Relaxed structures: Sn5Ge3O8

In Sn5Ge3O8 at 1 GPa, every Sn atom was replaced by Mg, Zn or Pb. Each began in the structure of Sn5Ge3O8, and the atoms and the lattice relaxed at 1 GPa within its symmetry.

Sn5Ge3O8 (Cm), at 1 GPa, relaxed in LDA (CP2K):
{"group": "Cm", "cell": {"a": 4.806, "b": 4.575, "c": 22.193, "beta": 90.35}, "sites": [["Ge", "2a", 0.4816, 0, 0.6179], ["Ge", "2a", 0.4939, 0, 0.8635], ["Ge", "2a", 0.4952, 0, 0.1097], ["O", "2a", 0.0747, 0.5, 0.5342], ["O", "2a", 0.0891, 0.5, 0.0259], ["O", "2a", 0.1008, 0, 0.5961], ["O", "2a", 0.1155, 0, 0.088], ["O", "2a", 0.3732, 0.5, 0.8419], ["O", "2a", 0.3961, 0, 0.7797], ["O", "2a", 0.4613, 0.5, 0.3374], ["O", "2a", 0.486, 0, 0.2707], ["Sn", "2a", 0.0018, 0, 0.5028], ["Sn", "2a", 0.0171, 0, 0.9947], ["Sn", "2a", 0.0242, 0.5, 0.365], ["Sn", "2a", 0.4235, 0.5, 0.2407], ["Sn", "2a", 0.4662, 0.5, 0.7486]]}

Mg5Ge3O8 (Cm), at 1 GPa, relaxed in rev-vdW-DF2 (VASP):
{"group": "Cm", "cell": {"a": 4.347, "b": 4.242, "c": 19.767, "beta": 95.64}, "sites": [["Ge", "2a", 0.1013, 0, 0.6022], ["Ge", "2a", 0.3387, 0, 0.1211], ["Ge", "2a", 0.3569, 0.5, 0.8616], ["Mg", "2a", 0.0395, 0, 0.3747], ["Mg", "2a", 0.0859, 0.5, 0.485], ["Mg", "2a", 0.271, 0, 0.7443], ["Mg", "2a", 0.3199, 0.5, 0.0038], ["Mg", "2a", 0.492, 0, 0.2639], ["O", "2a", 0.0439, 0.5, 0.384], ["O", "2a", 0.0981, 0, 0.4964], ["O", "2a", 0.1612, 0.5, 0.5852], ["O", "2a", 0.2657, 0.5, 0.7564], ["O", "2a", 0.2823, 0, 0.8444], ["O", "2a", 0.3358, 0, 0.016], ["O", "2a", 0.3979, 0.5, 0.1038], ["O", "2a", 0.4932, 0.5, 0.274]]}

Zn5Ge3O8 (Cm), at 1 GPa, relaxed in rev-vdW-DF2 (VASP):
{"group": "Cm", "cell": {"a": 4.729, "b": 4.099, "c": 19.318, "beta": 96.28}, "sites": [["Ge", "2a", 0.2283, 0, 0.8898], ["Ge", "2a", 0.2331, 0.5, 0.1372], ["Ge", "2a", 0.4515, 0, 0.3847], ["O", "2a", 0.0383, 0, 0.6078], ["O", "2a", 0.0478, 0.5, 0.7336], ["O", "2a", 0.1352, 0.5, 0.9053], ["O", "2a", 0.2018, 0, 0.9869], ["O", "2a", 0.3419, 0, 0.1526], ["O", "2a", 0.3475, 0.5, 0.2342], ["O", "2a", 0.3568, 0.5, 0.3992], ["O", "2a", 0.426, 0, 0.4821], ["Zn", "2a", 0.0049, 0, 0.5058], ["Zn", "2a", 0.1435, 0, 0.7606], ["Zn", "2a", 0.2771, 0, 0.2596], ["Zn", "2a", 0.2949, 0.5, 0.0121], ["Zn", "2a", 0.4715, 0, 0.6317]]}

Zn5Ge3O8 (Cm), at 1 GPa, relaxed in LDA (CP2K):
{"group": "Cm", "cell": {"a": 4.634, "b": 4.018, "c": 18.995, "beta": 96.22}, "sites": [["Ge", "2a", 0.2298, 0.5, 0.1368], ["Ge", "2a", 0.2312, 0, 0.8898], ["Ge", "2a", 0.4532, 0, 0.3839], ["O", "2a", 0.0365, 0, 0.6077], ["O", "2a", 0.0485, 0.5, 0.734], ["O", "2a", 0.1383, 0.5, 0.9056], ["O", "2a", 0.2026, 0, 0.9866], ["O", "2a", 0.3386, 0, 0.1524], ["O", "2a", 0.3456, 0.5, 0.2335], ["O", "2a", 0.3584, 0.5, 0.3986], ["O", "2a", 0.4257, 0, 0.4811], ["Zn", "2a", 0.0056, 0, 0.5058], ["Zn", "2a", 0.1433, 0, 0.7618], ["Zn", "2a", 0.2758, 0, 0.2601], ["Zn", "2a", 0.296, 0.5, 0.0131], ["Zn", "2a", 0.471, 0, 0.6322]]}

Pb5Ge3O8 (Cm), at 1 GPa, relaxed in rev-vdW-DF2 (VASP):
{"group": "Cm", "cell": {"a": 5.014, "b": 4.875, "c": 22.03, "beta": 90.72}, "sites": [["Ge", "2a", 0.0232, 0.5, 0.1081], ["Ge", "2a", 0.4788, 0, 0.863], ["Ge", "2a", 0.4951, 0, 0.6177], ["O", "2a", 0.0716, 0.5, 0.533], ["O", "2a", 0.097, 0.5, 0.023], ["O", "2a", 0.1239, 0, 0.6027], ["O", "2a", 0.1515, 0, 0.0937], ["O", "2a", 0.3484, 0.5, 0.8483], ["O", "2a", 0.3947, 0, 0.778], ["O", "2a", 0.4326, 0, 0.2652], ["O", "2a", 0.4338, 0.5, 0.3432], ["Pb", "2a", 0.0261, 0, 0.5011], ["Pb", "2a", 0.0543, 0, 0.9918], ["Pb", "2a", 0.4343, 0.5, 0.7466], ["Pb", "2a", 0.4612, 0.5, 0.2368], ["Pb", "2a", 0.4736, 0, 0.3647]]}

Pb5Ge3O8 (Cm), at 1 GPa, relaxed in LDA (CP2K):
{"group": "Cm", "cell": {"a": 4.905, "b": 4.734, "c": 21.649, "beta": 90.66}, "sites": [["Ge", "2a", 0.0216, 0.5, 0.1086], ["Ge", "2a", 0.4817, 0, 0.8637], ["Ge", "2a", 0.4942, 0, 0.6186], ["O", "2a", 0.0755, 0.5, 0.534], ["O", "2a", 0.1007, 0.5, 0.0237], ["O", "2a", 0.1221, 0, 0.6019], ["O", "2a", 0.1493, 0, 0.0924], ["O", "2a", 0.3519, 0.5, 0.8473], ["O", "2a", 0.3931, 0, 0.7789], ["O", "2a", 0.4266, 0, 0.2659], ["O", "2a", 0.4284, 0.5, 0.3417], ["Pb", "2a", 0.0233, 0, 0.5013], ["Pb", "2a", 0.0508, 0, 0.9915], ["Pb", "2a", 0.4399, 0.5, 0.7465], ["Pb", "2a", 0.4646, 0.5, 0.2364], ["Pb", "2a", 0.4764, 0, 0.3645]]}
